Relaxed structures: RhSn2

In RhSn2, one Sn atom in 16 was replaced by Ge, As or Cd. All runs used one cell of 24 atoms, in which the atoms and the lattice relaxed.

RhSn2 (I4/mcm), relaxed in r2SCAN+rVV10:
{"group": "I4/mcm", "cell": {"a": 6.409, "c": 5.683}, "sites": [["Rh", "4a", 0, 0, 0.25], ["Sn", "8h", 0.1622, 0.3378, 0]]}

Ge substituting for Sn in RhSn2 (I4/mcm), 1 in 16, relaxed in r2SCAN:
{"group": "Imm2", "cell": {"a": 9.04, "b": 11.393, "c": 9.072}, "sites": [["Ge", "2b", 0, 0.5, 0.1619], ["Rh", "8e", 0.2436, 0.3768, 0.2472], ["Rh", "8e", 0.2482, 0.3747, 0.7511], ["Sn", "2a", 0, 0, 0.1638], ["Sn", "2a", 0, 0, 0.8365], ["Sn", "2b", 0, 0.5, 0.8477], ["Sn", "4c", 0.1612, 0.5, 0.5002], ["Sn", "4c", 0.1638, 0, 0.5001], ["Sn", "4d", 0, 0.2491, 0.6626], ["Sn", "4d", 0, 0.2518, 0.3366], ["Sn", "8e", 0.1624, 0.2488, 0.9994]]}

Ge substituting for Sn in RhSn2 (I4/mcm), 1 in 16, relaxed in PBEsol:
{"group": "Imm2", "cell": {"a": 9.003, "b": 11.295, "c": 9.032}, "sites": [["Ge", "2b", 0, 0.5, 0.1629], ["Rh", "8e", 0.2443, 0.3767, 0.2475], ["Rh", "8e", 0.2484, 0.3747, 0.7508], ["Sn", "2a", 0, 0, 0.1634], ["Sn", "2a", 0, 0, 0.8369], ["Sn", "2b", 0, 0.5, 0.8479], ["Sn", "4c", 0.161, 0.5, 0.5001], ["Sn", "4c", 0.1635, 0, 0.5001], ["Sn", "4d", 0, 0.2492, 0.6622], ["Sn", "4d", 0, 0.2519, 0.3367], ["Sn", "8e", 0.1621, 0.2491, 0.9994]]}

Ge substituting for Sn in RhSn2 (I4/mcm), 1 in 16, relaxed in r2SCAN+rVV10:
{"group": "Imm2", "cell": {"a": 9.004, "b": 11.338, "c": 9.037}, "sites": [["Ge", "2b", 0, 0.5, 0.1618], ["Rh", "8e", 0.2438, 0.3767, 0.2473], ["Rh", "8e", 0.2483, 0.3747, 0.751], ["Sn", "2a", 0, 0, 0.1635], ["Sn", "2a", 0, 0, 0.8367], ["Sn", "2b", 0, 0.5, 0.8479], ["Sn", "4c", 0.161, 0.5, 0.5002], ["Sn", "4c", 0.1636, 0, 0.5001], ["Sn", "4d", 0, 0.249, 0.6624], ["Sn", "4d", 0, 0.2516, 0.3369], ["Sn", "8e", 0.1622, 0.2488, 0.9994]]}

As substituting for Sn in RhSn2 (I4/mcm), 1 in 16, relaxed in r2SCAN:
{"group": "Imm2", "cell": {"a": 9.005, "b": 11.456, "c": 9.077}, "sites": [["As", "2b", 0, 0.5, 0.1598], ["Rh", "8e", 0.2434, 0.377, 0.2462], ["Rh", "8e", 0.2468, 0.3745, 0.7524], ["Sn", "2a", 0, 0, 0.1645], ["Sn", "2a", 0, 0, 0.837], ["Sn", "2b", 0, 0.5, 0.8442], ["Sn", "4c", 0.1621, 0.5, 0.5008], ["Sn", "4c", 0.1639, 0, 0.4995], ["Sn", "4d", 0, 0.2478, 0.6626], ["Sn", "4d", 0, 0.2494, 0.3377], ["Sn", "8e", 0.1626, 0.2476, 0.9998]]}

As substituting for Sn in RhSn2 (I4/mcm), 1 in 16, relaxed in PBEsol:
{"group": "Imm2", "cell": {"a": 8.974, "b": 11.348, "c": 9.035}, "sites": [["As", "2b", 0, 0.5, 0.1615], ["Rh", "8e", 0.2443, 0.3769, 0.2464], ["Rh", "8e", 0.247, 0.3745, 0.752], ["Sn", "2a", 0, 0, 0.1641], ["Sn", "2a", 0, 0, 0.8375], ["Sn", "2b", 0, 0.5, 0.8453], ["Sn", "4c", 0.1617, 0.5, 0.5006], ["Sn", "4c", 0.1635, 0, 0.4995], ["Sn", "4d", 0, 0.2482, 0.6619], ["Sn", "4d", 0, 0.25, 0.3374], ["Sn", "8e", 0.1621, 0.248, 0.9998]]}

As substituting for Sn in RhSn2 (I4/mcm), 1 in 16, relaxed in r2SCAN+rVV10:
{"group": "Imm2", "cell": {"a": 8.969, "b": 11.401, "c": 9.043}, "sites": [["As", "2b", 0, 0.5, 0.1596], ["Rh", "8e", 0.2433, 0.377, 0.2463], ["Rh", "8e", 0.247, 0.3746, 0.7522], ["Sn", "2a", 0, 0, 0.1641], ["Sn", "2a", 0, 0, 0.8372], ["Sn", "2b", 0, 0.5, 0.8446], ["Sn", "4c", 0.1619, 0.5, 0.5008], ["Sn", "4c", 0.1636, 0, 0.4995], ["Sn", "4d", 0, 0.2478, 0.6625], ["Sn", "4d", 0, 0.2493, 0.3381], ["Sn", "8e", 0.1624, 0.2476, 0.9997]]}

Cd substituting for Sn in RhSn2 (I4/mcm), 1 in 16, relaxed in r2SCAN:
{"group": "Imm2", "cell": {"a": 9.149, "b": 11.353, "c": 9.087}, "sites": [["Cd", "2b", 0, 0.5, 0.3329], ["Rh", "8e", 0.2415, 0.1273, 0.746], ["Rh", "8e", 0.2479, 0.1246, 0.2533], ["Sn", "2a", 0, 0, 0.3367], ["Sn", "2a", 0, 0, 0.659], ["Sn", "2b", 0, 0.5, 0.6647], ["Sn", "4c", 0.1633, 0.5, 0.0035], ["Sn", "4c", 0.1651, 0, 0.9976], ["Sn", "4d", 0, 0.2516, 0.8405], ["Sn", "4d", 0, 0.2542, 0.166], ["Sn", "8e", 0.1611, 0.2549, 0.4986]]}

Cd substituting for Sn in RhSn2 (I4/mcm), 1 in 16, relaxed in PBEsol:
{"group": "Imm2", "cell": {"a": 9.107, "b": 11.251, "c": 9.044}, "sites": [["Cd", "2b", 0, 0.5, 0.3334], ["Rh", "8e", 0.2424, 0.1268, 0.7467], ["Rh", "8e", 0.2482, 0.1247, 0.2528], ["Sn", "2a", 0, 0, 0.3369], ["Sn", "2a", 0, 0, 0.6591], ["Sn", "2b", 0, 0.5, 0.6619], ["Sn", "4c", 0.1627, 0.5, 0.0031], ["Sn", "4c", 0.1642, 0, 0.9981], ["Sn", "4d", 0, 0.2516, 0.8406], ["Sn", "4d", 0, 0.2545, 0.1656], ["Sn", "8e", 0.1608, 0.2542, 0.4989]]}

Cd substituting for Sn in RhSn2 (I4/mcm), 1 in 16, relaxed in r2SCAN+rVV10:
{"group": "Imm2", "cell": {"a": 9.111, "b": 11.299, "c": 9.051}, "sites": [["Cd", "2b", 0, 0.5, 0.3331], ["Rh", "8e", 0.2418, 0.1272, 0.7461], ["Rh", "8e", 0.248, 0.1246, 0.2532], ["Sn", "2a", 0, 0, 0.3369], ["Sn", "2a", 0, 0, 0.6587], ["Sn", "2b", 0, 0.5, 0.6643], ["Sn", "4c", 0.163, 0.5, 0.0034], ["Sn", "4c", 0.1648, 0, 0.9977], ["Sn", "4d", 0, 0.2515, 0.8408], ["Sn", "4d", 0, 0.2543, 0.1658], ["Sn", "8e", 0.1609, 0.2549, 0.4986]]}
